Computed properties of Zr2AuNiCu2In2 (P-4m2)

Zr2AuNiCu2In2 was modelled from Zr2PdNiCu2In2 (P-4m2) by replacing Pd by Au.

Our DFT code relaxed the cell in r2SCAN, with our DFT code's soft PAW datasets, plane waves to 500 eV, Gaussian smearing of 0.1 eV. A copy was also relaxed with PBEsol (our DFT code), the machine-learned potential PET-OMat-S and optPBE-vdW (VASP).

Computing times, on virtual CPUs of a shared AMD EPYC server
Method | k-points | One run
r2SCAN (our DFT code) | 9×9×6 | 2 min on 1 CPU
r2SCAN (VASP) | 9×9×6 | not given
PBEsol (our DFT code) | 9×9×6 | 78 s on 1 CPU
optPBE-vdW (VASP) | 9×9×6 | not given
r2SCAN+rVV10 (our DFT code) | 9×9×6 | 1.8 min on 2 CPUs
HSE06 (our DFT code) | 7×7×5 | 2.1 min on 6 CPUs
HISS (our DFT code) | 7×7×5 | 2.1 min on 6 CPUs
PET-OMat-S | n/a | under 1 s on 1 CPU
One run is the wall time to compute the 8-atom cell from scratch, at fixed geometry with those k-points, plus any analysis of its bands, orbitals and charges, which differs between methods.

The properties listed below are for a state with no moment on Ni. optPBE-vdW is a nonlocal van der Waals functional whose exchange was fitted to molecular dimers. The density of states is a broadened average over interpolated bands, and can be 20% or more from the value at the Fermi level itself.

The crystal is tetragonal (P-4m2). Its primitive cell in extended XYZ format, in Å:
8
Lattice="4.5254 0 0 0 4.5254 0 0 0 6.5907" pbc="T T T"
Ni 0 0 0
Cu 2.263 2.263 0
Cu 0 0 3.295
Zr 0 2.263 1.552
Zr 2.263 0 5.038
Au 2.263 2.263 3.295
In 0 2.263 5.028
In 2.263 0 1.563

Property | r2SCAN | PBEsol | PET-OMat-S | optPBE-vdW
Formation energy (eV/atom) | −0.396 | −0.387 | −0.355 | −0.345
Volume per atom (Å³) | 16.87 | 16.53 | 17.21 | 17.44
Bulk modulus (GPa) | n/a | n/a | 121 | n/a
Density of states at E_F (states/eV per atom) | 0.22 | 0.23 | n/a | 0.25

It has no band gap in r2SCAN. It has none in HSE06 or HISS either.

At 0 K, PET-OMat-S finds no imaginary vibration in a supercell of 64 atoms.